Relaxed structures from a DFT study of Cu on Al's site in AlAs (F-43m)

They can include metastable forms, forms that only their symmetry keeps from distorting, and reference structures, such as a clean host or a free molecule. Many lattices were held, and may come from another functional.

A supercell with the defect (31 Al, 32 As and 1 Cu atoms, charge -2), relaxed in r2SCAN:
64
Lattice="0 11.3537 0 -11.3537 0 0 0 0 11.3537" pbc="T T T"
Al -5.676 0 0
Cu 0 0.001 -0.001
Al -8.549 2.805 0.046
Al -5.676 5.677 0
Al 0 5.677 0
Al -2.804 8.549 0.046
As -9.974 1.379 1.38
As -4.244 1.416 1.417
As -1.417 4.243 1.417
As -7.094 4.26 1.416
As -9.937 7.11 1.417
As -4.26 7.093 1.416
As -7.111 9.937 1.417
As -1.38 9.973 1.38
Al -8.548 0.047 2.804
Al -11.307 2.805 2.804
Al -5.674 2.83 2.83
Al -8.523 5.68 2.83
Al -2.83 5.675 2.83
Al -5.679 8.524 2.83
Al -0.046 8.549 2.804
Al -2.804 11.307 2.804
As -1.417 1.416 4.244
As -9.937 9.937 4.244
As -7.094 1.415 4.26
As -9.939 4.26 4.26
As -4.256 4.255 4.256
As -7.099 7.098 4.256
As -1.416 7.093 4.26
As -4.26 9.938 4.26
Al -5.676 0 5.676
Al 0 0 5.676
Al -8.523 2.83 5.679
Al -2.83 2.83 5.674
Al -5.676 5.677 5.676
Al 0 5.677 5.676
Al -8.523 8.524 5.674
Al -2.83 8.524 5.679
As -9.937 1.416 7.111
As -4.26 1.415 7.094
As -7.099 4.255 7.099
As -1.416 4.26 7.094
As -9.939 7.093 7.094
As -4.256 7.098 7.099
As -7.094 9.938 7.094
As -1.417 9.937 7.111
Al -2.804 0.047 8.548
Al -5.679 2.83 8.523
Al -0.046 2.805 8.549
Al -8.523 5.675 8.523
Al -2.83 5.68 8.523
Al -11.307 8.549 8.548
Al -5.674 8.524 8.523
Al -8.549 11.307 8.549
As -7.111 1.416 9.937
As -9.937 4.243 9.937
As -4.26 4.26 9.939
As -7.094 7.093 9.939
As -1.417 7.11 9.937
As -4.244 9.937 9.937
As -1.38 1.379 9.974
As -9.974 9.973 9.974
Al -2.804 2.805 11.307
Al -8.549 8.549 11.307

A supercell with the defect (107 Al, 108 As and 1 Cu atoms, charge -2), relaxed in r2SCAN:
216
Lattice="0 17.0306 0 -17.0306 0 0 0 0 17.0306" pbc="T T T"
Al -11.378 0 0
Al -5.653 0.001 -0.001
Cu 0 0 0
Al -8.516 2.834 0
Al -11.355 5.675 0.006
Al 0 5.653 0
Al -14.197 8.515 0
Al -8.515 8.515 0.001
Al -2.834 8.516 0
Al -5.675 11.356 0.004
Al 0.001 11.378 -0.001
Al -8.515 14.197 0
Al -2.8 14.23 0.048
Al -14.23 2.801 0.051
As -15.653 1.378 1.38
As -9.94 1.417 1.418
As -4.237 1.417 1.416
As -1.417 4.236 1.417
As -12.77 4.261 1.415
As -7.094 4.255 1.42
As -15.613 7.091 1.418
As -9.932 7.098 1.42
As -4.255 7.094 1.42
As -12.776 9.937 1.42
As -7.098 9.933 1.42
As -1.417 9.94 1.417
As -15.613 12.794 1.416
As -9.937 12.776 1.42
As -4.26 12.77 1.413
As -12.794 15.614 1.417
As -7.091 15.613 1.417
As -1.378 15.653 1.378
Al -8.515 0 2.834
Al -14.228 0.051 2.802
Al -16.98 2.803 2.802
Al -11.362 2.839 2.839
Al -5.66 2.825 2.824
Al -14.192 5.668 2.839
Al -8.513 5.674 2.837
Al -2.824 5.66 2.824
Al -11.357 8.517 2.837
Al -5.673 8.514 2.836
Al 0 8.516 2.834
Al -14.206 11.371 2.824
Al -8.516 11.358 2.836
Al -2.837 11.364 2.837
Al -11.37 14.207 2.824
Al -5.666 14.193 2.837
Al -0.048 14.23 2.8
Al -2.8 16.983 2.8
As -1.416 1.417 4.236
As -15.613 15.615 4.236
As -12.769 1.414 4.263
As -7.093 1.42 4.255
As -15.616 4.262 4.263
As -9.933 4.258 4.258
As -4.254 4.254 4.254
As -12.773 7.097 4.258
As -7.095 7.095 4.257
As -1.42 7.094 4.255
As -15.611 9.937 4.255
As -9.935 9.936 4.257
As -4.257 9.935 4.257
As -12.777 12.777 4.254
As -7.096 12.774 4.257
As -1.413 12.77 4.26
As -9.937 15.611 4.255
As -4.26 15.618 4.26
Al -11.354 0.004 5.676
Al 0.001 0.001 5.653
Al -14.192 2.839 5.669
Al -8.513 2.836 5.674
Al -2.824 2.825 5.66
Al -17.026 5.676 5.676
Al -11.355 5.676 5.676
Al -5.671 5.672 5.671
Al -14.194 8.517 5.674
Al -8.515 8.516 5.675
Al -2.836 8.514 5.673
Al -11.359 11.359 5.671
Al -5.675 11.356 5.675
Al -0.004 11.356 5.675
Al -14.206 14.207 5.66
Al -8.516 14.194 5.673
Al -2.837 14.193 5.666
Al -5.675 17.026 5.675
As -15.613 1.418 7.092
As -9.932 1.42 7.099
As -4.255 1.42 7.093
As -12.773 4.258 7.098
As -7.095 4.258 7.095
As -1.42 4.255 7.094
As -15.611 7.099 7.099
As -9.934 7.096 7.097
As -4.257 7.095 7.095
As -12.773 9.936 7.095
As -7.096 9.935 7.096
As -1.42 9.932 7.098
As -15.611 12.776 7.093
As -9.935 12.773 7.095
As -4.257 12.774 7.096
As -12.776 15.611 7.094
As -7.098 15.611 7.098
As -1.417 15.613 7.091
Al -14.197 0 8.516
Al -8.515 -0.001 8.515
Al -2.834 0 8.515
Al -11.358 2.836 8.518
Al -5.674 2.836 8.513
Al 0 2.834 8.516
Al -14.195 5.673 8.518
Al -8.516 5.675 8.516
Al -2.837 5.674 8.513
Al -11.356 8.515 8.516
Al -5.675 8.516 8.515
Al -0.001 8.515 8.515
Al -14.194 11.357 8.513
Al -8.515 11.356 8.515
Al -2.836 11.358 8.516
Al -11.357 14.194 8.513
Al -5.673 14.194 8.516
Al 0 14.197 8.515
As -12.776 1.419 9.938
As -7.099 1.42 9.932
As -1.418 1.417 9.94
As -15.612 4.254 9.938
As -9.936 4.257 9.936
As -4.258 4.258 9.933
As -12.773 7.094 9.936
As -7.097 7.096 9.934
As -1.42 7.098 9.932
As -15.611 9.931 9.932
As -9.934 9.934 9.934
As -4.257 9.936 9.935
As -12.773 12.772 9.933
As -7.095 12.773 9.935
As -1.42 12.776 9.937
As -15.613 15.612 9.94
As -9.932 15.61 9.932
As -4.255 15.611 9.937
Al -5.676 0.004 11.354
Al 0 0 11.378
Al -14.208 2.823 11.372
Al -8.518 2.836 11.358
Al -2.839 2.839 11.362
Al -11.36 5.67 11.36
Al -5.676 5.676 11.355
Al -0.006 5.675 11.355
Al -14.195 8.513 11.358
Al -8.516 8.515 11.356
Al -2.837 8.517 11.357
Al -17.026 11.354 11.354
Al -11.355 11.355 11.355
Al -5.671 11.359 11.359
Al -14.192 14.191 11.362
Al -8.513 14.194 11.357
Al -2.824 14.207 11.37
Al -11.355 17.025 11.355
As -15.616 1.415 12.795
As -9.938 1.419 12.776
As -4.263 1.414 12.769
As -12.778 4.253 12.778
As -7.098 4.258 12.773
As -1.415 4.261 12.77
As -15.612 7.092 12.776
As -9.936 7.094 12.773
As -4.258 7.097 12.773
As -12.773 9.932 12.773
As -7.095 9.936 12.773
As -1.42 9.937 12.776
As -15.616 12.768 12.769
As -9.933 12.772 12.773
As -4.254 12.777 12.777
As -12.77 15.615 12.77
As -7.094 15.611 12.776
As -1.417 15.614 12.794
Al -8.516 0 14.197
Al -2.802 0.051 14.228
Al -11.372 2.823 14.208
Al -5.669 2.839 14.192
Al -0.051 2.801 14.23
Al -14.208 5.659 14.208
Al -8.518 5.673 14.195
Al -2.839 5.668 14.192
Al -11.358 8.513 14.195
Al -5.674 8.517 14.194
Al 0 8.515 14.197
Al -14.192 11.362 14.192
Al -8.513 11.357 14.194
Al -2.824 11.371 14.206
Al -16.98 14.228 14.228
Al -11.362 14.191 14.192
Al -5.66 14.207 14.206
Al -14.23 16.98 14.23
As -12.795 1.415 15.616
As -7.092 1.418 15.613
As -15.616 4.235 15.616
As -9.938 4.254 15.612
As -4.263 4.262 15.616
As -12.776 7.092 15.612
As -7.099 7.099 15.611
As -1.418 7.091 15.613
As -15.613 9.939 15.613
As -9.932 9.931 15.611
As -4.255 9.937 15.611
As -12.769 12.768 15.616
As -7.093 12.776 15.611
As -1.416 12.794 15.613
As -9.94 15.612 15.613
As -4.237 15.615 15.613
As -1.38 1.378 15.653
As -15.653 15.65 15.653
Al -2.802 2.803 16.98
Al -5.676 5.676 17.026
Al -11.354 11.354 17.026
Al -14.228 14.228 16.98

A supercell with the defect (31 Al, 32 As and 1 Cu atoms, charge -2), relaxed in HSE06 with r2SCAN's correction to the forces for the k-mesh:
64
Lattice="0 11.3524 0 -11.3524 0 0 0 0 11.3524" pbc="T T T"
Al -5.676 0 0
Al -8.544 2.808 0.047
Al 0 5.677 0
Al -2.807 8.546 0.048
As -9.965 1.387 1.388
As -4.243 1.416 1.417
As -1.417 4.242 1.417
As -7.092 4.261 1.416
As -9.937 7.109 1.417
As -4.262 7.091 1.417
As -7.111 9.935 1.417
As -1.387 9.965 1.387
Al -8.545 0.048 2.807
Al -11.304 2.807 2.807
Al -5.673 2.83 2.829
Al -8.522 5.679 2.829
Al -2.829 5.673 2.829
Al -5.679 8.523 2.829
Al -0.048 8.546 2.807
Al -2.807 11.304 2.807
As -1.417 1.416 4.243
As -9.937 9.935 4.243
As -7.092 1.415 4.261
As -9.937 4.26 4.261
As -4.256 4.254 4.255
As -7.099 7.097 4.256
As -1.417 7.091 4.262
As -4.262 9.936 4.262
Al -5.675 0.001 5.675
Al 0 0 5.676
Al -8.522 2.83 5.678
Al -2.829 2.83 5.673
Al -11.351 5.677 5.675
Al -5.676 5.677 5.676
Al -8.522 8.523 5.673
Al -2.829 8.523 5.679
As -9.936 1.416 7.11
As -4.261 1.415 7.092
As -7.098 4.254 7.098
As -1.416 4.261 7.092
As -9.937 7.091 7.092
As -4.256 7.097 7.099
As -7.092 9.937 7.092
As -1.417 9.935 7.111
Al -2.807 0.048 8.545
Al -5.678 2.83 8.522
Al -0.047 2.808 8.544
Al -8.522 5.674 8.522
Al -2.829 5.679 8.522
Al -11.304 8.546 8.545
Al -5.673 8.523 8.522
Al -8.544 11.305 8.544
As -7.11 1.416 9.936
As -9.936 4.242 9.936
As -4.261 4.26 9.937
As -7.092 7.091 9.937
As -1.417 7.109 9.937
As -4.243 9.935 9.937
As -1.388 1.387 9.966
As -9.966 9.965 9.966
Cu -11.349 0.004 11.349
Al -2.807 2.807 11.304
Al -8.545 8.546 11.304
Al -5.675 5.677 11.351

A supercell with the defect (31 Al, 32 As and 1 Cu atoms, charge -2), relaxed in PBEsol with r2SCAN's correction to the forces for the k-mesh:
64
Lattice="0 11.3638 0 -11.3638 0 0 0 0 11.3638" pbc="T T T"
Al -5.681 0 0
Al -5.681 5.683 0
Al 0 5.683 0
Al -2.803 8.56 0.049
Al -8.558 2.806 0.051
As -9.997 1.367 1.371
As -4.245 1.417 1.418
As -1.418 4.244 1.418
As -7.102 4.262 1.417
As -9.946 7.119 1.418
As -4.262 7.102 1.416
As -7.12 9.946 1.418
As -1.363 10 1.364
Al -8.556 0.05 2.807
Al -11.314 2.807 2.807
Al -5.678 2.833 2.832
Al -8.531 5.685 2.832
Al -2.831 5.68 2.831
Al -5.684 8.532 2.831
Al -0.049 8.56 2.803
Al -2.803 11.315 2.803
As -1.418 1.417 4.245
As -9.946 9.946 4.245
As -7.102 1.416 4.264
As -9.948 4.262 4.264
As -4.259 4.259 4.259
As -7.105 7.105 4.259
As -1.416 7.102 4.262
As -4.262 9.948 4.262
Al -5.681 -0.001 5.681
Al 0 0 5.681
Al -8.532 2.831 5.686
Al -2.832 2.833 5.678
Al -5.682 5.682 5.682
Al 0 5.683 5.681
Al -8.531 8.532 5.678
Al -2.831 8.532 5.684
As -9.948 1.416 7.122
As -4.264 1.416 7.102
As -7.106 4.258 7.106
As -1.417 4.262 7.102
As -9.948 7.099 7.102
As -4.259 7.105 7.105
As -7.102 9.947 7.102
As -1.418 9.946 7.12
Al -5.686 2.831 8.532
Al -8.532 5.677 8.532
Al -2.832 5.685 8.531
Al -5.678 8.532 8.531
Al -2.807 0.05 8.556
Al -0.051 2.805 8.558
Al -11.314 8.557 8.556
Al -8.558 11.313 8.558
As -7.122 1.416 9.948
As -9.948 4.242 9.948
As -4.264 4.262 9.948
As -7.102 7.099 9.948
As -1.418 7.119 9.946
As -4.245 9.946 9.946
As -1.371 1.367 9.997
As -9.997 9.993 9.997
Al -2.807 2.807 11.314
Al -8.556 8.557 11.314
Cu -11.358 0.006 11.359
